Relaxed structures: YSc2Sb3

The outermost plane of Y on both faces of a (100) film of YSc2Sb3 was replaced by Gd, Er or Lu. The film has 24 atoms in its cell. They relaxed, at the in-plane lattice that an earlier step gave it.

A (100) film of YSc2Sb3, about 8 Å thick ({110} on the underlying cubic axes), relaxed in PBEsol:
24
Lattice="17.6977 0 0 0 4.191 0 0 0 19.2866" pbc="T T F"
Sb 0 2.095 6.26
Sb 5.783 2.095 6.356
Sb 11.915 2.095 6.356
Y 8.849 2.095 6.581
Sc 2.911 2.095 6.884
Sc 14.787 2.095 6.884
Sc 5.907 0 8.395
Sc 11.79 0 8.395
Y 0 0 8.459
Sb 8.849 0 8.597
Sb 3.016 0 8.756
Sb 14.682 0 8.756
Sb 5.833 2.095 10.531
Sb 11.865 2.095 10.531
Sb 0 2.095 10.689
Y 8.849 2.095 10.827
Sc 2.942 2.095 10.892
Sc 14.756 2.095 10.892
Sc 5.938 0 12.403
Sc 11.76 0 12.403
Y 0 0 12.705
Sb 3.066 0 12.931
Sb 14.632 0 12.931
Sb 8.849 0 13.026

A (100) film of YSc2Sb3, about 8 Å thick ({110} on the underlying cubic axes), with Er for the outermost Y, spin-polarized, relaxed in PBEsol:
24
Lattice="17.6977 0 0 0 4.191 0 0 0 19.7664" pbc="T T F"
Sb 0 2.095 6.556
Sb 5.708 2.095 6.559
Sb 11.989 2.095 6.559
Er 8.849 2.095 6.663
Sc 2.887 2.095 7.159
Sc 14.81 2.095 7.159
Sc 5.912 0 8.601
Sc 11.786 0 8.601
Sb 8.849 0 8.742
Y 0 0 8.811
Sb 3.019 0 9.039
Sb 14.679 0 9.039
Sb 5.83 2.095 10.728
Sb 11.868 2.095 10.728
Sb 0 2.095 11.025
Y 8.849 2.095 10.955
Sc 2.937 2.095 11.165
Sc 14.761 2.095 11.165
Sc 5.962 0 12.607
Sc 11.736 0 12.607
Er 0 0 13.103
Sb 3.14 0 13.207
Sb 8.849 0 13.21
Sb 14.557 0 13.207

A (100) film of YSc2Sb3, about 8 Å thick ({110} on the underlying cubic axes), with Lu for the outermost Y, relaxed in PBEsol:
24
Lattice="17.6977 0 0 0 4.191 0 0 0 19.7664" pbc="T T F"
Sb 0 2.095 6.476
Sb 5.832 2.095 6.614
Sb 11.866 2.095 6.614
Lu 8.849 2.095 6.909
Sc 2.935 2.095 7.102
Sc 14.763 2.095 7.102
Y 0 0 8.669
Sc 5.912 0 8.653
Sc 11.786 0 8.653
Sb 8.849 0 8.862
Sb 3.018 0 8.974
Sb 14.679 0 8.974
Sb 5.831 2.095 10.793
Sb 11.867 2.095 10.793
Sb 0 2.095 10.904
Sc 2.937 2.095 11.114
Y 8.849 2.095 11.098
Sc 14.761 2.095 11.114
Sc 5.914 0 12.664
Sc 11.784 0 12.664
Lu 0 0 12.857
Sb 3.017 0 13.152
Sb 14.681 0 13.152
Sb 8.849 0 13.291
